Relaxed structures: RuP4

One point defect at a time was put into RuP4: P vacancy (site 4 of 6); P vacancy (site 6 of 6); Ru vacancy (site 1 of 2). The perfect cell has 30 atoms. Its lattice was held, and the atoms relaxed.

RuP4 (P-1), relaxed in PBE (VASP):
{"group": "P-1", "cell": {"a": 4.741, "b": 7.196, "c": 7.575, "alpha": 111.19, "beta": 90.36, "gamma": 100.43}, "sites": [["P", "2i", 0.1773, 0.1619, 0.7855], ["P", "2i", 0.2048, 0.7038, 0.8753], ["P", "2i", 0.2721, 0.4276, 0.4514], ["P", "2i", 0.3407, 0.9138, 0.5625], ["P", "2i", 0.3911, 0.1689, 0.2313], ["P", "2i", 0.4012, 0.632, 0.0994], ["Ru", "1a", 0, 0, 0], ["Ru", "2i", 0.0585, 0.6267, 0.3286]]}

A neutral P vacancy (site 4 of 6) in RuP4 (P-1), 30-atom cell, spin-polarized, relaxed in PBE (VASP):
29
Lattice="3.4353 7.0788 -0.0035 1.3548 -4.2884 -7.0377 -4.6928 2.786 -7.0439" pbc="T T T"
P -0.536 3.835 -12.565
P -1.656 4.954 -10.999
P -2.576 0.198 -10.945
P -0.645 1.029 -10.199
P 2.037 3.561 -10.2
Ru -0.696 6.352 -9.378
Ru 0.616 -0.661 -9.232
P -1.608 2.238 -8.67
P 0.74 4.491 -8.618
P -3.358 1.046 -7.929
P 1.409 1.034 -7.928
P -2.324 5.671 -7.759
P -1.062 -1.4 -7.709
Ru 4.754 2.807 -7.056
Ru 0.022 2.745 -6.989
P 2.443 -0.105 -6.339
P 1.086 6.993 -6.333
P -1.342 4.548 -6.143
P 3.391 4.522 -6.146
P -0.52 0.954 -5.645
P -3.06 3.277 -5.464
P 1.64 3.32 -5.37
Ru 0.745 -0.763 -4.71
Ru -0.502 6.309 -4.737
P 0.725 4.557 -3.825
P 2.698 5.305 -3.17
P 1.725 0.618 -3.064
P 1.785 6.576 -1.657
P 0.613 1.751 -1.496

A neutral P vacancy (site 6 of 6) in RuP4 (P-1), 30-atom cell, spin-polarized, relaxed in PBE (VASP):
29
Lattice="3.4353 7.0788 -0.0035 1.3548 -4.2884 -7.0377 -4.6928 2.786 -7.0439" pbc="T T T"
P -0.533 3.851 -12.58
P -2.587 0.057 -11.092
P -1.66 4.948 -11.002
P -0.701 0.962 -10.268
P 1.863 3.42 -10.088
Ru -0.686 6.326 -9.383
Ru 0.62 -0.71 -9.311
P -1.584 2.224 -8.71
P 0.696 4.53 -8.547
P -3.344 1.066 -7.937
P 1.416 1.054 -7.885
P -1.04 -1.376 -7.715
P -2.333 5.677 -7.74
Ru 4.71 2.816 -7.102
Ru 0.026 2.807 -7.006
P 2.423 -0.099 -6.311
P 1.121 7.035 -6.324
P 3.396 4.523 -6.171
P -1.172 4.646 -6.215
P -0.625 1.096 -5.455
P 1.652 3.333 -5.387
Ru 0.785 -0.809 -4.732
Ru -0.489 6.298 -4.749
P -1.73 2.228 -3.903
P 0.755 4.557 -3.834
P 2.736 5.297 -3.184
P 1.729 0.59 -3.086
P 1.846 6.502 -1.596
P 0.627 1.749 -1.51

A neutral Ru vacancy (site 1 of 2) in RuP4 (P-1), 30-atom cell, relaxed in PBE (VASP):
{"group": "P-1", "cell": {"a": 7.868, "b": 8.352, "c": 8.911, "alpha": 114.84, "beta": 92.96, "gamma": 113.0}, "sites": [["P", "2i", 0.0065, 0.3077, 0.1892], ["P", "2i", 0.0337, 0.6663, 0.5636], ["P", "2i", 0.1222, 0.7032, 0.1511], ["P", "2i", 0.1563, 0.0672, 0.5098], ["P", "2i", 0.1564, 0.0042, 0.2393], ["P", "2i", 0.225, 0.386, 0.6026], ["P", "2i", 0.2772, 0.108, 0.8955], ["P", "2i", 0.33, 0.4984, 0.2705], ["P", "2i", 0.343, 0.4265, 0.9936], ["P", "2i", 0.3738, 0.8015, 0.3511], ["P", "2i", 0.4701, 0.8369, 0.9339], ["P", "2i", 0.4762, 0.1841, 0.3134], ["Ru", "1h", 0.5, 0.5, 0.5], ["Ru", "2i", 0.1785, 0.5545, 0.8813], ["Ru", "2i", 0.3234, 0.9471, 0.6209]]}
